Relaxed structures: Cd2Zn3Se2Te3

The amount of P in Cd2Zn3Se2Te3 was varied, by putting it in place of one Te atom (next to 1 Cd and 3 Zn) in cells of 30 and 20 atoms. In each cell the atoms and the lattice relaxed.

P substituting for Te (next to 1 Cd and 3 Zn) in Cd2Zn3Se2Te3 (R3m), 11.1% P, relaxed in PBE (Quantum ESPRESSO) (doubtful):
30
Lattice="6.4432 -3.72 -0.01 0.0097 7.4567 0.005 -2.1684 1.2519 17.9331" pbc="T T T"
Te 2.143 -1.235 1.242
Te -0.004 2.487 1.247
P 4.295 2.495 1.305
Zn 2.369 1.369 2.038
Zn 4.307 4.727 2.038
Zn -0.204 5.092 2.038
Se 2.14 1.257 4.545
Se -0.011 4.981 4.549
Se 4.29 4.981 4.545
Zn 4.287 0.023 5.24
Zn 2.15 3.734 5.249
Zn -0.011 7.459 5.25
Te -0.009 0.008 7.932
Te 4.287 0.009 7.927
Te 2.14 3.739 7.939
Zn 4.298 2.494 8.849
Zn 2.141 -1.233 8.858
Zn -0.006 2.488 8.863
Se 2.135 -1.223 11.337
Se -0.018 2.488 11.342
Se 4.298 2.494 11.33
Cd 2.144 1.262 12.295
Cd 0.006 4.971 12.298
Cd 4.287 4.975 12.295
Te 2.133 1.36 15.146
Te 4.197 4.935 15.146
Te 0.072 4.933 15.15
Cd -0.007 0.008 16.369
Cd 4.288 0.008 16.364
Cd 2.146 3.736 16.75

P substituting for Te (next to 1 Cd and 3 Zn) in Cd2Zn3Se2Te3 (R3m), 16.7% P, relaxed in PBE (Quantum ESPRESSO):
20
Lattice="-4.2781 0 0 2.1391 -3.7049 0 -2.1391 -1.235 35.9557" pbc="T T T"
P -2.139 -1.235 1.293
Zn 0 -2.47 1.827
Se 0 -2.47 4.417
Zn -2.139 -3.705 5.081
Te -2.139 -3.705 7.822
Zn -2.139 -1.235 8.761
Se -2.139 -1.235 11.259
Cd 0 -2.47 12.212
Te 0 -2.47 15.086
Cd -2.139 -3.705 16.396
Te -2.139 -3.705 19.211
Zn -2.139 -1.235 20.18
Se -2.139 -1.235 22.642
Zn -4.278 -2.47 23.384
Te -4.278 -2.47 26.041
Zn -2.139 -3.705 26.996
Se -2.139 -3.705 29.451
Cd -2.139 -1.235 30.457
Te -2.139 -1.235 33.287
Cd -4.278 -2.47 34.766
